Trigonal NiAu2InSn from first principles

This crystal was modelled from CoAu2InSb (P3m1; itself made from Au3In2 by substitution) by replacing Sb by Sn, then replacing Co by Ni.

Structure relaxed by PBE in the program VASP. Relaxed separately: the machine-learned potential PET-OMat-S.

Computing times, on virtual CPUs of a shared server
Method | k-points | One run
PBE (VASP) | 9×9×6 | 1.7 min on 1 CPU
MS2 (VASP) | 9×9×6 | 7.4 min on 2 CPUs
PET-OMat-S | n/a | under 1 s on 1 CPU
One run is the wall time to compute the 5-atom cell from scratch, at fixed geometry with those k-points, plus any analysis of its bands, orbitals and charges, which differs between methods.

A machine-learned potential finds that this structure, once disturbed, distorts and gains at least 117 meV per atom. The density of states is a broadened average over interpolated bands, and can be 20% or more from the value at the Fermi level itself. The properties listed below are for a state with no moment on Ni.

data_NiAu2InSn
_symmetry_space_group_name_H-M 'P3m1'
_symmetry_Int_Tables_number 156
_cell_length_a 4.496
_cell_length_b 4.496
_cell_length_c 5.892
_cell_angle_alpha 90
_cell_angle_beta 90
_cell_angle_gamma 120
loop_
_atom_site_label
_atom_site_fract_x
_atom_site_fract_y
_atom_site_fract_z
Ni1 0.6667 0.3333 0.9979
In1 0 0 0.6783
Sn1 0.3333 0.6667 0.3214
Au1 0.3333 0.6667 0.8289
Au2 0 0 0.1735

Property | PBE | PET-OMat-S
Formation energy (eV/atom) | −0.027 | −0.026
Volume per atom (Å³) | 20.63 | 20.46
Density of states at E_F (states/eV per atom) | 0.43 | n/a

It has no band gap in PBE.

At 0 K, PET-OMat-S finds it unstable against strain.